Computed properties of Mg2BiBr (R-3m)

This crystal was built from Mg2PBr (R-3m; itself made from MgS by substitution) by replacing P by Bi.

PBE: plane-wave DFT (VASP), gave the structure
MACE-MPA-0: machine-learned potential, relaxed for itself

Computing times, on virtual CPUs of a shared server
Method | k-points | One run
PBE (VASP) | 11×11×11 | 4.3 min on 1 CPU
MACE-MPA-0 | n/a | under 1 s on 1 CPU
One run is the wall time to compute the 4-atom cell from scratch, at fixed geometry with those k-points, plus any analysis of its bands, orbitals and charges, which differs between methods.

A machine-learned potential finds that this structure, once disturbed, distorts and gains at least 84 meV per atom. The density of states is a broadened average over interpolated bands, and can be 20% or more from the value at the Fermi level itself. The formation energy's elemental references include the Br2 molecule.

The crystal is trigonal, R-3m (No. 166, hexagonal axes), with a = 4.397 Å, c = 20.378 Å. Its sites are Mg 6c (0, 0, 0.2634); Bi 3a (0, 0, 0); Br 3b (0, 0, 1/2).

Property | PBE | MACE-MPA-0
Formation energy (eV/atom) | −0.543 | −0.579
Volume per atom (Å³) | 28.43 | 27.85
Density of states at E_F (states/eV per atom) | 0.14 | n/a

It has no band gap in PBE, and the states at the Fermi level are mainly Bi p.

At 0 K, MACE-MPA-0 finds it unstable, with imaginary vibration at the zone centre (down to 50i cm⁻¹).